Relaxed structures: SiSn

In SiSn, one Sn atom in 16 (next to 4 Sn) was replaced by As, Sb or Bi. All runs used one cell of 32 atoms, in which the atoms and the lattice relaxed.

As substituting for Sn (next to 4 Sn) in SiSn (R3m), 1 in 16, relaxed in PBEsol:
{"group": "R3m", "cell": {"a": 8.418, "c": 41.568}, "sites": [["As", "3a", 0, 0, 0.3108], ["Si", "3a", 0, 0, 0.0671], ["Si", "3a", 0, 0, 0.5538], ["Si", "3a", 0, 0, 0.8174], ["Si", "3a", 0, 0, 0.8744], ["Si", "9b", 0.0005, 0.5002, 0.8169], ["Si", "9b", 0.0008, 0.5004, 0.8733], ["Si", "9b", 0.0015, 0.5007, 0.0668], ["Si", "9b", 0.1684, 0.3367, 0.8883], ["Sn", "3a", 0, 0, 0.1294], ["Sn", "3a", 0, 0, 0.3775], ["Sn", "3a", 0, 0, 0.6157], ["Sn", "9b", 0.0004, 0.5002, 0.3798], ["Sn", "9b", 0.0011, 0.5006, 0.1294], ["Sn", "9b", 0.0046, 0.5023, 0.3127], ["Sn", "9b", 0.169, 0.3379, 0.9508]]}

Sb substituting for Sn (next to 4 Sn) in SiSn (R3m), 1 in 16, relaxed in PBEsol:
{"group": "R3m", "cell": {"a": 8.451, "c": 41.692}, "sites": [["Sb", "3a", 0, 0, 0.6885], ["Si", "3a", 0, 0, 0.1263], ["Si", "3a", 0, 0, 0.1828], ["Si", "3a", 0, 0, 0.4465], ["Si", "3a", 0, 0, 0.9325], ["Si", "9b", 0.0016, 0.5008, 0.446], ["Si", "9b", 0.0018, 0.5009, 0.9326], ["Si", "9b", 0.1668, 0.3336, 0.4601], ["Si", "9b", 0.1669, 0.3337, 0.5164], ["Sn", "3a", 0, 0, 0.3846], ["Sn", "3a", 0, 0, 0.6193], ["Sn", "3a", 0, 0, 0.8703], ["Sn", "9b", 0.0007, 0.5004, 0.6201], ["Sn", "9b", 0.1669, 0.3339, 0.2035], ["Sn", "9b", 0.1696, 0.3393, 0.0206], ["Sn", "9b", 0.1712, 0.3425, 0.7171]]}

Bi substituting for Sn (next to 4 Sn) in SiSn (R3m), 1 in 16, relaxed in PBEsol:
{"group": "R3m", "cell": {"a": 8.45, "c": 41.926}, "sites": [["Bi", "3a", 0, 0, 0.6877], ["Si", "3a", 0, 0, 0.1269], ["Si", "3a", 0, 0, 0.1829], ["Si", "3a", 0, 0, 0.4464], ["Si", "3a", 0, 0, 0.9324], ["Si", "9b", 0, 0.5, 0.4464], ["Si", "9b", 0.0033, 0.5016, 0.9322], ["Si", "9b", 0.1667, 0.3335, 0.4603], ["Si", "9b", 0.1668, 0.3335, 0.5164], ["Sn", "3a", 0, 0, 0.3847], ["Sn", "3a", 0, 0, 0.6173], ["Sn", "3a", 0, 0, 0.8703], ["Sn", "9b", 0.0002, 0.5001, 0.8701], ["Sn", "9b", 0.0009, 0.5005, 0.6201], ["Sn", "9b", 0.1694, 0.3388, 0.0206], ["Sn", "9b", 0.1737, 0.3475, 0.7179]]}
